Computed properties of IrCoPb2 (P4/mmm)

IrCoPb2 was built from IrCoGa2 (P4/mmm) by replacing Ga by Pb.

The geometry is from r2SCAN (VASP, 450 eV cutoff) under symmetry constraints. Single-point runs followed with the hybrid HSE06 (VASP). Values from PBEsol (VASP) follow a separate relaxation.

Computing times, on virtual CPUs of a shared Intel Xeon server
Method | k-points | One run
r2SCAN (VASP) | 13×13×7 | not given
r2SCAN (GPAW) | 13×13×7 | 3.2 min on 8 CPUs
PBEsol (VASP) | 13×13×7 | not given
rSCAN (VASP) | 13×13×7 | not given
r2SCAN+SOC (VASP) | 13×13×7 | not given
TASK (VASP) | 13×13×7 | not given
HSE06 (VASP) | 10×10×6 | not given
PBEsol+DMFT (w2dynamics) | 16×16×8 | not given
One run is the wall time to compute the 4-atom cell from scratch, at fixed geometry with those k-points, plus any analysis of its bands, orbitals and charges, which differs between methods. HSE06 (VASP) takes its exact exchange from every second k-point along each axis. DMFT's k-points and times are for primitive cells, which can have fewer atoms, and one run covers its bands and all the iterations of its loop.

A machine-learned potential finds that this structure, once disturbed, distorts and gains at least 135 meV per atom. r2SCAN tends to overstate a metal's moments. HSE06 tends to make a metal's bands too wide and its moments too large, so a GGA is often nearer to measurement. The density of states is a broadened average over interpolated bands, and can be 20% or more from the value at the Fermi level itself. Bulk IrCoPb2 was computed with parallel spins. At its relaxed geometry under PBEsol, the lower of two antiparallel starts ends about 25 meV per magnetic atom higher, and no other order was tried. That test may not hold for r2SCAN, which finds much larger moments.

data_IrCoPb2
_symmetry_space_group_name_H-M 'P4/mmm'
_symmetry_Int_Tables_number 123
_cell_length_a 3.367
_cell_length_b 3.367
_cell_length_c 6.703
_cell_angle_alpha 90
_cell_angle_beta 90
_cell_angle_gamma 90
loop_
_atom_site_label
_atom_site_fract_x
_atom_site_fract_y
_atom_site_fract_z
Co1 0 0 0
Pb1 0.5 0.5 0.2471
Ir1 0 0 0.5

Formation energy (eV/atom): r2SCAN gives 0.574, PBEsol gives 0.574
Spin moment per atom (μB): r2SCAN gives 0.50, HSE06 gives 0.59, PBEsol gives 0.40
Volume per atom (Å³): r2SCAN gives 19.00, PBEsol gives 18.14
Density of states at E_F (states/eV per atom): r2SCAN gives 0.56, HSE06 gives 0.48, PBEsol gives 0.85

It has no band gap in r2SCAN, and the states at the Fermi level are mainly Co d and Ir d. It has none in HSE06 either. The hybrid HSE12s in the program VASP has no result, as it failed a test of convergence. Dynamical mean-field theory (PBEsol+DMFT in w2dynamics; U = 7.3 eV and J = 0.88 eV on Co d) describes the paramagnet at 600 K. Such results depend on U and J. The paramagnet is a metal whose quasiparticles are damped, so its mass enhancement is rough. It has a mass enhancement of 2.7 and unscreened d moments of up to 1.1 μB.

At 0 K, the machine-learned potential MACE-MPA-0 finds no imaginary vibration in a supercell of 16 atoms. In r2SCAN it is unstable against its elements.